InSbCl6 (P312)

The starting structure is a calculated one from the Open Quantum Materials Database.

The geometry is from r2SCAN+D3(BJ) (our DFT code, 500 eV cutoff) under symmetry constraints. Values from the hybrid HSE06+D3 (VASP) and rVV10 (our DFT code) follow a separate relaxation.

Computing times, on virtual CPUs of a shared AMD EPYC server
Method | k-points | One run
r2SCAN+D3(BJ) (our DFT code) | 4×4×4 | 29 s on 1 CPU
r2SCAN+D3(BJ) (VASP) | 4×4×4 | not given
rVV10 (our DFT code) | 4×4×4 | 19 s on 1 CPU
mBJ (VASP) | 4×4×4 | not given
HSE06+D3 (VASP) | 3×3×3 | not given
HISS+SOC (our DFT code) | 2×3×3 | 2.7 min on 2 CPUs
RPA@r2SCAN (VASP) | n/a | not given
One run is the wall time to compute the 8-atom cell from scratch, at fixed geometry with those k-points, plus any analysis of its bands, orbitals and charges, which differs between methods. Semilocal runs correct the energies, forces and stresses of HSE06+D3 (VASP) for a coarse k-mesh, and a single run's time leaves them out. The RPA's time for a cell covers about twenty starts of its program, on the primitive cell and several k-meshes, which count as one run.

Spin-orbit coupling is left out of the properties listed below, though the crystal holds Sb. HSE06+D3 (VASP): In tests on layered crystals, this functional mostly had a layer's own lattice within 1%, but put the layers 2 to 3% too far apart. The HSE06+D3 k-mesh is coarse, which can put its gap about 0.05 eV off.

The crystal is trigonal (P312). Its primitive cell in POSCAR format:
InSbCl6
1.0
6.0171 -0.4095 0.0222
0.4482 6.5862 0.0279
0.2015 3.2704 5.7309
Cl In Sb
6 1 1
Direct
0.2399 0.309 0.0114
0.2399 0.682 0.3134
0.2399 0.0069 0.6864
0.7548 0.309 0.6864
0.7548 0.0069 0.3134
0.7548 0.682 0.0114
0.9973 0.9993 0.0037
0.9973 0.3326 0.3371

Property | r2SCAN+D3(BJ) | HSE06+D3 | rVV10
Band gap (eV) | 3.08 | 3.84 | 2.35
Formation energy (eV/atom) | −1.218 | n/a | −1.149
Volume per atom (Å³) | 28.45 | 29.59 | 28.38
Bulk modulus (GPa) | n/a | n/a | 13
Harmonic-mean electron mass (m_e) | 0.814 | n/a | 0.719

In r2SCAN+D3(BJ) the gap is indirect; the valence edge is mainly Cl p and Sb s; the conduction edge is mainly In s and Cl p.

At 0 K, r2SCAN+D3(BJ) finds no imaginary vibration at the zone centre, though the machine-learned potential PET-MAD-S 1.6+D3(BJ) finds a vibration that is very soft or unstable. The RPA's numerical error is about 5 meV per atom in a crystal with a clear gap and 15 in one without, or at times three times that, so it doesn't resolve smaller differences. In RPA@r2SCAN (VASP), at the r2SCAN+D3(BJ) geometry, this crystal's formation energy from the elements is −1.083 eV/atom.